Relaxed structures: In2Al5As4Bi3

A uniaxial stress strained In2Al5As4Bi3 along [1-100]. Positive strain is tensile. Indices refer to the conventional cell of the ordered crystal (R3m). The atoms and the rest of the lattice relaxed, so that the only stress is the imposed one.

In2Al5As4Bi3 (R3m), relaxed in r2SCAN+SOC:
{"group": "R3m", "cell": {"a": 4.291, "c": 74.386}, "sites": [["Al", "3a", 0, 0, 0.281], ["Al", "3a", 0, 0, 0.5717], ["Al", "3a", 0, 0, 0.7077], ["Al", "3a", 0, 0, 0.8623], ["Al", "3a", 0, 0, 0.9983], ["As", "3a", 0, 0, 0.2479], ["As", "3a", 0, 0, 0.5385], ["As", "3a", 0, 0, 0.6745], ["As", "3a", 0, 0, 0.8293], ["Bi", "3a", 0, 0, 0.1115], ["Bi", "3a", 0, 0, 0.3882], ["Bi", "3a", 0, 0, 0.9615], ["In", "3a", 0, 0, 0.1506], ["In", "3a", 0, 0, 0.427]]}

In2Al5As4Bi3 (R3m), relaxed in HISS:
{"group": "R3m", "cell": {"a": 4.271, "c": 73.62}, "sites": [["Al", "3a", 0, 0, 0.2812], ["Al", "3a", 0, 0, 0.5715], ["Al", "3a", 0, 0, 0.7084], ["Al", "3a", 0, 0, 0.8618], ["Al", "3a", 0, 0, 0.9986], ["As", "3a", 0, 0, 0.2479], ["As", "3a", 0, 0, 0.5381], ["As", "3a", 0, 0, 0.675], ["As", "3a", 0, 0, 0.8286], ["Bi", "3a", 0, 0, 0.111], ["Bi", "3a", 0, 0, 0.3888], ["Bi", "3a", 0, 0, 0.9617], ["In", "3a", 0, 0, 0.1498], ["In", "3a", 0, 0, 0.4275]]}

In2Al5As4Bi3 (R3m), -1.6% uniaxial strain along [1-100], relaxed in r2SCAN:
{"group": "Cm", "cell": {"a": 7.323, "b": 4.322, "c": 24.936, "beta": 96.01}, "sites": [["Al", "2a", 0.0019, 0, 0.0051], ["Al", "2a", 0.1371, 0, 0.413], ["Al", "2a", 0.2181, 0.5, 0.157], ["Al", "2a", 0.2919, 0, 0.8768], ["Al", "2a", 0.4283, 0, 0.2851], ["As", "2a", 0.1708, 0, 0.5122], ["As", "2a", 0.2531, 0.5, 0.2563], ["As", "2a", 0.3266, 0, 0.9762], ["As", "2a", 0.4621, 0, 0.3847], ["Bi", "2a", 0.0395, 0, 0.1152], ["Bi", "2a", 0.1133, 0.5, 0.835], ["Bi", "2a", 0.3891, 0.5, 0.6657], ["In", "2a", 0.0707, 0.5, 0.7192], ["In", "2a", 0.3475, 0.5, 0.5486]]}

In2Al5As4Bi3 (R3m), -1.6% uniaxial strain along [1-100], relaxed in PBEsol:
{"group": "Cm", "cell": {"a": 7.307, "b": 4.313, "c": 24.852, "beta": 96.04}, "sites": [["Al", "2a", 0.002, 0, 0.005], ["Al", "2a", 0.1365, 0, 0.4125], ["Al", "2a", 0.2186, 0.5, 0.1574], ["Al", "2a", 0.2922, 0, 0.8769], ["Al", "2a", 0.4283, 0, 0.285], ["As", "2a", 0.1703, 0, 0.5122], ["As", "2a", 0.2536, 0.5, 0.2569], ["As", "2a", 0.327, 0, 0.9765], ["As", "2a", 0.462, 0, 0.385], ["Bi", "2a", 0.0399, 0, 0.1153], ["Bi", "2a", 0.1134, 0.5, 0.8347], ["Bi", "2a", 0.3884, 0.5, 0.6653], ["In", "2a", 0.071, 0.5, 0.7192], ["In", "2a", 0.3468, 0.5, 0.5481]]}

In2Al5As4Bi3 (R3m), -1.6% uniaxial strain along [1-100], relaxed in HSE06:
{"group": "Cm", "cell": {"a": 7.317, "b": 4.315, "c": 24.927, "beta": 96.01}, "sites": [["Al", "2a", 0.0016, 0, 0.0049], ["Al", "2a", 0.1373, 0, 0.4134], ["Al", "2a", 0.2179, 0.5, 0.1567], ["Al", "2a", 0.2913, 0, 0.8764], ["Al", "2a", 0.4283, 0, 0.2851], ["As", "2a", 0.171, 0, 0.5127], ["As", "2a", 0.253, 0.5, 0.2561], ["As", "2a", 0.3262, 0, 0.9759], ["As", "2a", 0.4622, 0, 0.3848], ["Bi", "2a", 0.0392, 0, 0.115], ["Bi", "2a", 0.1126, 0.5, 0.8346], ["Bi", "2a", 0.3898, 0.5, 0.6661], ["In", "2a", 0.0717, 0.5, 0.719], ["In", "2a", 0.3479, 0.5, 0.5493]]}

In2Al5As4Bi3 (R3m), -1.6% uniaxial strain along [1-100], relaxed in HISS:
{"group": "Cm", "cell": {"a": 7.279, "b": 4.293, "c": 24.759, "beta": 95.99}, "sites": [["Al", "2a", 0.0014, 0, 0.0044], ["Al", "2a", 0.1373, 0, 0.4145], ["Al", "2a", 0.2177, 0.5, 0.1564], ["Al", "2a", 0.2909, 0, 0.8753], ["Al", "2a", 0.4282, 0, 0.2854], ["As", "2a", 0.1706, 0, 0.5138], ["As", "2a", 0.2528, 0.5, 0.2561], ["As", "2a", 0.326, 0, 0.9752], ["As", "2a", 0.462, 0, 0.3853], ["Bi", "2a", 0.039, 0, 0.1147], ["Bi", "2a", 0.1122, 0.5, 0.8338], ["Bi", "2a", 0.3912, 0.5, 0.6666], ["In", "2a", 0.0731, 0.5, 0.7182], ["In", "2a", 0.3475, 0.5, 0.5505]]}

In2Al5As4Bi3 (R3m), -0.8% uniaxial strain along [1-100], relaxed in r2SCAN:
{"group": "Cm", "cell": {"a": 7.382, "b": 4.309, "c": 24.898, "beta": 95.86}, "sites": [["Al", "2a", 0.0019, 0, 0.0051], ["Al", "2a", 0.1373, 0, 0.4128], ["Al", "2a", 0.2186, 0.5, 0.157], ["Al", "2a", 0.2921, 0, 0.8768], ["Al", "2a", 0.4284, 0, 0.285], ["As", "2a", 0.1707, 0, 0.5122], ["As", "2a", 0.2527, 0.5, 0.2564], ["As", "2a", 0.326, 0, 0.9763], ["As", "2a", 0.4618, 0, 0.3848], ["Bi", "2a", 0.039, 0, 0.1154], ["Bi", "2a", 0.1125, 0.5, 0.8351], ["Bi", "2a", 0.3887, 0.5, 0.6657], ["In", "2a", 0.0718, 0.5, 0.7192], ["In", "2a", 0.3484, 0.5, 0.5482]]}

In2Al5As4Bi3 (R3m), -0.8% uniaxial strain along [1-100], relaxed in PBEsol:
{"group": "Cm", "cell": {"a": 7.367, "b": 4.299, "c": 24.81, "beta": 95.89}, "sites": [["Al", "2a", 0.0018, 0, 0.0049], ["Al", "2a", 0.1372, 0, 0.4125], ["Al", "2a", 0.2188, 0.5, 0.1573], ["Al", "2a", 0.2921, 0, 0.8768], ["Al", "2a", 0.4284, 0, 0.285], ["As", "2a", 0.1708, 0, 0.5123], ["As", "2a", 0.253, 0.5, 0.257], ["As", "2a", 0.3262, 0, 0.9766], ["As", "2a", 0.462, 0, 0.3851], ["Bi", "2a", 0.0391, 0, 0.1154], ["Bi", "2a", 0.1124, 0.5, 0.8348], ["Bi", "2a", 0.3883, 0.5, 0.6654], ["In", "2a", 0.0718, 0.5, 0.719], ["In", "2a", 0.3483, 0.5, 0.548]]}

In2Al5As4Bi3 (R3m), -0.8% uniaxial strain along [1-100], relaxed in HSE06:
{"group": "Cm", "cell": {"a": 7.377, "b": 4.304, "c": 24.879, "beta": 95.86}, "sites": [["Al", "2a", 0.0716, 0.5, 0.7149], ["Al", "2a", 0.2083, 0.5, 0.1239], ["Al", "2a", 0.2816, 0, 0.8434], ["Al", "2a", 0.3625, 0.5, 0.5866], ["Al", "2a", 0.4983, 0.5, 0.9952], ["As", "2a", 0.0381, 0.5, 0.615], ["As", "2a", 0.1742, 0.5, 0.0242], ["As", "2a", 0.2474, 0, 0.7438], ["As", "2a", 0.3292, 0.5, 0.4871], ["Bi", "2a", 0.1106, 0, 0.3338], ["Bi", "2a", 0.388, 0, 0.1654], ["Bi", "2a", 0.4612, 0.5, 0.8849], ["In", "2a", 0.1513, 0, 0.4507], ["In", "2a", 0.4276, 0, 0.2812]]}

In2Al5As4Bi3 (R3m), -0.8% uniaxial strain along [1-100], relaxed in HISS:
{"group": "Cm", "cell": {"a": 7.339, "b": 4.279, "c": 24.714, "beta": 95.82}, "sites": [["Al", "2a", 0.072, 0.5, 0.7145], ["Al", "2a", 0.2088, 0.5, 0.1249], ["Al", "2a", 0.2821, 0, 0.8437], ["Al", "2a", 0.3626, 0.5, 0.5855], ["Al", "2a", 0.499, 0.5, 0.9957], ["As", "2a", 0.0385, 0.5, 0.6146], ["As", "2a", 0.1749, 0.5, 0.0249], ["As", "2a", 0.248, 0, 0.7438], ["As", "2a", 0.3295, 0.5, 0.486], ["Bi", "2a", 0.108, 0, 0.3333], ["Bi", "2a", 0.3884, 0, 0.1663], ["Bi", "2a", 0.4617, 0.5, 0.8852], ["In", "2a", 0.1517, 0, 0.4495], ["In", "2a", 0.4248, 0, 0.2821]]}

In2Al5As4Bi3 (R3m), +0.8% uniaxial strain along [1-100], relaxed in r2SCAN:
{"group": "Cm", "cell": {"a": 7.502, "b": 4.285, "c": 24.819, "beta": 95.6}, "sites": [["Al", "2a", 0.0016, 0, 0.005], ["Al", "2a", 0.1378, 0, 0.4127], ["Al", "2a", 0.2194, 0.5, 0.1569], ["Al", "2a", 0.2926, 0, 0.8766], ["Al", "2a", 0.4283, 0, 0.2849], ["As", "2a", 0.1709, 0, 0.5125], ["As", "2a", 0.2518, 0.5, 0.2566], ["As", "2a", 0.325, 0, 0.9763], ["As", "2a", 0.4614, 0, 0.385], ["Bi", "2a", 0.0381, 0, 0.1156], ["Bi", "2a", 0.1112, 0.5, 0.8352], ["Bi", "2a", 0.388, 0.5, 0.6658], ["In", "2a", 0.0736, 0.5, 0.7189], ["In", "2a", 0.3503, 0.5, 0.548]]}

In2Al5As4Bi3 (R3m), +0.8% uniaxial strain along [1-100], relaxed in PBEsol:
{"group": "Cm", "cell": {"a": 7.486, "b": 4.276, "c": 24.721, "beta": 95.6}, "sites": [["Al", "2a", 0.0016, 0, 0.0047], ["Al", "2a", 0.1377, 0, 0.4124], ["Al", "2a", 0.2195, 0.5, 0.1571], ["Al", "2a", 0.2926, 0, 0.8766], ["Al", "2a", 0.4282, 0, 0.2849], ["As", "2a", 0.1708, 0, 0.5125], ["As", "2a", 0.2518, 0.5, 0.2572], ["As", "2a", 0.3251, 0, 0.9767], ["As", "2a", 0.4615, 0, 0.3853], ["Bi", "2a", 0.0381, 0, 0.1156], ["Bi", "2a", 0.1111, 0.5, 0.8349], ["Bi", "2a", 0.3883, 0.5, 0.6656], ["In", "2a", 0.0737, 0.5, 0.7187], ["In", "2a", 0.3502, 0.5, 0.5477]]}

In2Al5As4Bi3 (R3m), +0.8% uniaxial strain along [1-100], relaxed in HSE06:
{"group": "Cm", "cell": {"a": 7.496, "b": 4.282, "c": 24.796, "beta": 95.59}, "sites": [["Al", "2a", 0.0017, 0, 0.0046], ["Al", "2a", 0.1377, 0, 0.4134], ["Al", "2a", 0.2193, 0.5, 0.1564], ["Al", "2a", 0.2924, 0, 0.8758], ["Al", "2a", 0.4282, 0, 0.285], ["As", "2a", 0.1706, 0, 0.5132], ["As", "2a", 0.2516, 0.5, 0.2563], ["As", "2a", 0.325, 0, 0.9759], ["As", "2a", 0.4612, 0, 0.3852], ["Bi", "2a", 0.0381, 0, 0.1153], ["Bi", "2a", 0.1113, 0.5, 0.8348], ["Bi", "2a", 0.3887, 0.5, 0.6665], ["In", "2a", 0.0739, 0.5, 0.7184], ["In", "2a", 0.3502, 0.5, 0.5493]]}

In2Al5As4Bi3 (R3m), +0.8% uniaxial strain along [1-100], relaxed in HISS:
{"group": "Cm", "cell": {"a": 7.457, "b": 4.263, "c": 24.628, "beta": 95.63}, "sites": [["Al", "2a", 0.0017, 0, 0.0041], ["Al", "2a", 0.138, 0, 0.4145], ["Al", "2a", 0.2192, 0.5, 0.1561], ["Al", "2a", 0.292, 0, 0.8747], ["Al", "2a", 0.4283, 0, 0.2853], ["As", "2a", 0.171, 0, 0.5143], ["As", "2a", 0.2516, 0.5, 0.2563], ["As", "2a", 0.325, 0, 0.9752], ["As", "2a", 0.4614, 0, 0.3857], ["Bi", "2a", 0.038, 0, 0.115], ["Bi", "2a", 0.111, 0.5, 0.8339], ["Bi", "2a", 0.3892, 0.5, 0.667], ["In", "2a", 0.0731, 0.5, 0.7176], ["In", "2a", 0.3506, 0.5, 0.5503]]}

In2Al5As4Bi3 (R3m), +1.6% uniaxial strain along [1-100], relaxed in r2SCAN:
{"group": "Cm", "cell": {"a": 7.561, "b": 4.273, "c": 24.784, "beta": 95.47}, "sites": [["Al", "2a", 0.0015, 0, 0.0049], ["Al", "2a", 0.1379, 0, 0.4129], ["Al", "2a", 0.22, 0.5, 0.1567], ["Al", "2a", 0.2931, 0, 0.8764], ["Al", "2a", 0.4283, 0, 0.2849], ["As", "2a", 0.1708, 0, 0.5126], ["As", "2a", 0.2514, 0.5, 0.2565], ["As", "2a", 0.3246, 0, 0.9763], ["As", "2a", 0.4612, 0, 0.385], ["Bi", "2a", 0.0379, 0, 0.1156], ["Bi", "2a", 0.111, 0.5, 0.8353], ["Bi", "2a", 0.3872, 0.5, 0.666], ["In", "2a", 0.0739, 0.5, 0.7188], ["In", "2a", 0.3511, 0.5, 0.548]]}

In2Al5As4Bi3 (R3m), +1.6% uniaxial strain along [1-100], relaxed in PBEsol:
{"group": "Cm", "cell": {"a": 7.545, "b": 4.264, "c": 24.68, "beta": 95.46}, "sites": [["Al", "2a", 0.0015, 0, 0.0047], ["Al", "2a", 0.1379, 0, 0.4122], ["Al", "2a", 0.2199, 0.5, 0.1571], ["Al", "2a", 0.293, 0, 0.8765], ["Al", "2a", 0.4281, 0, 0.2848], ["As", "2a", 0.1707, 0, 0.5126], ["As", "2a", 0.2513, 0.5, 0.2573], ["As", "2a", 0.3246, 0, 0.9767], ["As", "2a", 0.4612, 0, 0.3854], ["Bi", "2a", 0.0377, 0, 0.1157], ["Bi", "2a", 0.1107, 0.5, 0.8351], ["Bi", "2a", 0.388, 0.5, 0.6656], ["In", "2a", 0.0745, 0.5, 0.7187], ["In", "2a", 0.3509, 0.5, 0.5475]]}

In2Al5As4Bi3 (R3m), +1.6% uniaxial strain along [1-100], relaxed in r2SCAN+SOC:
{"group": "Cm", "cell": {"a": 7.551, "b": 4.27, "c": 24.833, "beta": 95.48}, "sites": [["Al", "2a", 0.0016, 0, 0.0049], ["Al", "2a", 0.1377, 0, 0.4129], ["Al", "2a", 0.2201, 0.5, 0.1568], ["Al", "2a", 0.2928, 0, 0.8767], ["Al", "2a", 0.428, 0, 0.2849], ["As", "2a", 0.1704, 0, 0.5124], ["As", "2a", 0.2511, 0.5, 0.2564], ["As", "2a", 0.3248, 0, 0.9765], ["As", "2a", 0.4609, 0, 0.3848], ["Bi", "2a", 0.0378, 0, 0.1155], ["Bi", "2a", 0.1105, 0.5, 0.8354], ["Bi", "2a", 0.3884, 0.5, 0.6658], ["In", "2a", 0.0749, 0.5, 0.7187], ["In", "2a", 0.3508, 0.5, 0.5481]]}

In2Al5As4Bi3 (R3m), +1.6% uniaxial strain along [1-100], relaxed in HSE06:
{"group": "Cm", "cell": {"a": 7.555, "b": 4.27, "c": 24.767, "beta": 95.47}, "sites": [["Al", "2a", 0.0017, 0, 0.0047], ["Al", "2a", 0.1377, 0, 0.4132], ["Al", "2a", 0.2198, 0.5, 0.1564], ["Al", "2a", 0.2929, 0, 0.8759], ["Al", "2a", 0.428, 0, 0.2849], ["As", "2a", 0.1705, 0, 0.5132], ["As", "2a", 0.2511, 0.5, 0.2564], ["As", "2a", 0.3247, 0, 0.976], ["As", "2a", 0.4609, 0, 0.3852], ["Bi", "2a", 0.0377, 0, 0.1154], ["Bi", "2a", 0.1108, 0.5, 0.835], ["Bi", "2a", 0.3885, 0.5, 0.6664], ["In", "2a", 0.075, 0.5, 0.7185], ["In", "2a", 0.3508, 0.5, 0.5488]]}

In2Al5As4Bi3 (R3m), +1.6% uniaxial strain along [1-100], relaxed in HISS:
{"group": "Cm", "cell": {"a": 7.516, "b": 4.252, "c": 24.595, "beta": 95.52}, "sites": [["Al", "2a", 0.0016, 0, 0.0041], ["Al", "2a", 0.1382, 0, 0.4144], ["Al", "2a", 0.2197, 0.5, 0.156], ["Al", "2a", 0.2923, 0, 0.8747], ["Al", "2a", 0.4282, 0, 0.2853], ["As", "2a", 0.1711, 0, 0.5143], ["As", "2a", 0.2513, 0.5, 0.2563], ["As", "2a", 0.3247, 0, 0.9752], ["As", "2a", 0.4612, 0, 0.3857], ["Bi", "2a", 0.0377, 0, 0.1151], ["Bi", "2a", 0.1104, 0.5, 0.834], ["Bi", "2a", 0.3884, 0.5, 0.6671], ["In", "2a", 0.0738, 0.5, 0.7175], ["In", "2a", 0.3515, 0.5, 0.5502]]}

In2Al5As4Bi3 (R3m), +1.6% uniaxial strain along [1-100], other dimensions held, relaxed in r2SCAN:
{"group": "Cm", "cell": {"a": 7.561, "b": 4.297, "c": 24.863, "beta": 95.82}, "sites": [["Al", "2a", 0.0013, 0, 0.0049], ["Al", "2a", 0.1386, 0, 0.4129], ["Al", "2a", 0.2195, 0.5, 0.1567], ["Al", "2a", 0.292, 0, 0.8764], ["Al", "2a", 0.4284, 0, 0.2849], ["As", "2a", 0.1721, 0, 0.5126], ["As", "2a", 0.2516, 0.5, 0.2565], ["As", "2a", 0.3245, 0, 0.9762], ["As", "2a", 0.4619, 0, 0.385], ["Bi", "2a", 0.0375, 0, 0.1157], ["Bi", "2a", 0.1099, 0.5, 0.8353], ["Bi", "2a", 0.387, 0.5, 0.6661], ["In", "2a", 0.0735, 0.5, 0.7187], ["In", "2a", 0.3522, 0.5, 0.548]]}

In2Al5As4Bi3 (R3m), +1.6% uniaxial strain along [1-100], other dimensions held, relaxed in PBEsol:
{"group": "Cm", "cell": {"a": 7.545, "b": 4.287, "c": 24.769, "beta": 95.83}, "sites": [["Al", "2a", 0.0717, 0.5, 0.7151], ["Al", "2a", 0.208, 0.5, 0.1235], ["Al", "2a", 0.2806, 0, 0.843], ["Al", "2a", 0.3614, 0.5, 0.5876], ["Al", "2a", 0.4987, 0.5, 0.9953], ["As", "2a", 0.038, 0.5, 0.6146], ["As", "2a", 0.1756, 0.5, 0.0234], ["As", "2a", 0.2485, 0, 0.7428], ["As", "2a", 0.3279, 0.5, 0.4873], ["Bi", "2a", 0.1125, 0, 0.3343], ["Bi", "2a", 0.3903, 0, 0.165], ["Bi", "2a", 0.4628, 0.5, 0.8842], ["In", "2a", 0.1478, 0, 0.4524], ["In", "2a", 0.4261, 0, 0.2814]]}

In2Al5As4Bi3 (R3m), +1.6% uniaxial strain along [1-100], other dimensions held, relaxed in HSE06:
{"group": "Cm", "cell": {"a": 7.555, "b": 4.293, "c": 24.822, "beta": 95.82}, "sites": [["Al", "2a", 0.0013, 0, 0.0046], ["Al", "2a", 0.1382, 0, 0.4134], ["Al", "2a", 0.2194, 0.5, 0.1563], ["Al", "2a", 0.2921, 0, 0.8757], ["Al", "2a", 0.4282, 0, 0.285], ["As", "2a", 0.1716, 0, 0.5133], ["As", "2a", 0.2513, 0.5, 0.2563], ["As", "2a", 0.3244, 0, 0.9758], ["As", "2a", 0.4615, 0, 0.3852], ["Bi", "2a", 0.0374, 0, 0.1154], ["Bi", "2a", 0.1101, 0.5, 0.8349], ["Bi", "2a", 0.3881, 0.5, 0.6667], ["In", "2a", 0.0745, 0.5, 0.7183], ["In", "2a", 0.3519, 0.5, 0.5491]]}

In2Al5As4Bi3 (R3m), +1.6% uniaxial strain along [1-100], other dimensions held, relaxed in HISS:
{"group": "Cm", "cell": {"a": 7.516, "b": 4.271, "c": 24.671, "beta": 95.83}, "sites": [["Al", "2a", 0.0716, 0.5, 0.7147], ["Al", "2a", 0.2084, 0.5, 0.1253], ["Al", "2a", 0.2808, 0, 0.844], ["Al", "2a", 0.3612, 0.5, 0.5856], ["Al", "2a", 0.4987, 0.5, 0.9959], ["As", "2a", 0.0381, 0.5, 0.6143], ["As", "2a", 0.1757, 0.5, 0.0248], ["As", "2a", 0.2485, 0, 0.7437], ["As", "2a", 0.328, 0.5, 0.4857], ["Bi", "2a", 0.1119, 0, 0.3329], ["Bi", "2a", 0.3902, 0, 0.1659], ["Bi", "2a", 0.4628, 0.5, 0.8849], ["In", "2a", 0.1477, 0, 0.4499], ["In", "2a", 0.4265, 0, 0.2825]]}
